Relaxed structures: Ga3N2As

Films of Ga3N2As with (100) faces were cut to different thicknesses. Each has the bulk's composition, and bare surfaces. Indices refer to the conventional cell of the ordered crystal (I-4m2). The in-plane lattice was held at the bulk's, and all atoms relaxed.

Ga3N2As (I-4m2), relaxed in PBE (Quantum ESPRESSO):
{"group": "I-4m2", "cell": {"a": 3.51, "c": 14.76}, "sites": [["As", "2d", 0, 0.5, 0.75], ["Ga", "2a", 0, 0, 0], ["Ga", "4e", 0, 0, 0.3589], ["N", "4f", 0, 0.5, 0.0691]]}

The (100) surface of Ga3N2As (I-4m2), 3.5 Å film, relaxed in PBE (Quantum ESPRESSO):
12
Lattice="3.5101 0 0 0 14.7593 0 0 0 14.7542" pbc="T T F"
As 0 11.251 4.464
Ga 1.755 12.362 5.608
Ga 0 9.389 6.028
N 1.755 8.705 6.521
N 1.755 13.86 6.716
Ga 0 14.539 7.181
Ga 1.755 7.159 7.574
N 0 6.481 8.039
N 0 1.326 8.233
Ga 1.755 2.01 8.727
Ga 0 4.982 9.146
As 1.755 3.871 10.291

The (100) surface of Ga3N2As (I-4m2), 5.3 Å film, relaxed in PBE (Quantum ESPRESSO):
18
Lattice="3.5101 0 0 0 14.7593 0 0 0 16.5085" pbc="T T F"
As 0 10.987 5.96
N 0 0.991 6.584
Ga 1.755 1.824 6.626
N 0 6.609 6.604
Ga 1.755 7.412 6.776
Ga 1.755 12.353 6.77
As 1.755 3.781 8.254
Ga 0 5.49 8.254
N 1.755 8.762 8.254
Ga 0 9.812 8.254
N 1.755 13.638 8.254
Ga 0 14.689 8.254
Ga 1.755 7.412 9.733
Ga 1.755 12.353 9.738
N 0 0.991 9.925
Ga 1.755 1.824 9.882
N 0 6.609 9.904
As 0 10.987 10.549

The (100) surface of Ga3N2As (I-4m2), 7.0 Å film, relaxed in PBE (Quantum ESPRESSO):
24
Lattice="3.5101 0 0 0 14.7593 0 0 0 18.2627" pbc="T T F"
As 0 11.086 6.194
N 0 6.732 6.496
N 0 0.797 6.649
Ga 1.755 1.609 6.562
Ga 1.755 7.482 6.781
Ga 1.755 12.344 7.196
As 1.755 3.717 7.808
Ga 0 5.341 7.857
N 1.755 8.676 8.337
Ga 0 9.743 8.311
Ga 0 14.726 8.416
N 1.755 13.683 8.577
N 0 6.303 9.686
Ga 1.755 7.346 9.847
N 0 1.296 9.926
Ga 1.755 2.363 9.952
Ga 1.755 12.72 10.405
As 0 11.097 10.455
Ga 0 4.965 11.067
Ga 0 0.102 11.482
N 1.755 8.176 11.614
Ga 0 8.988 11.701
N 1.755 14.111 11.767
As 1.755 3.706 12.069
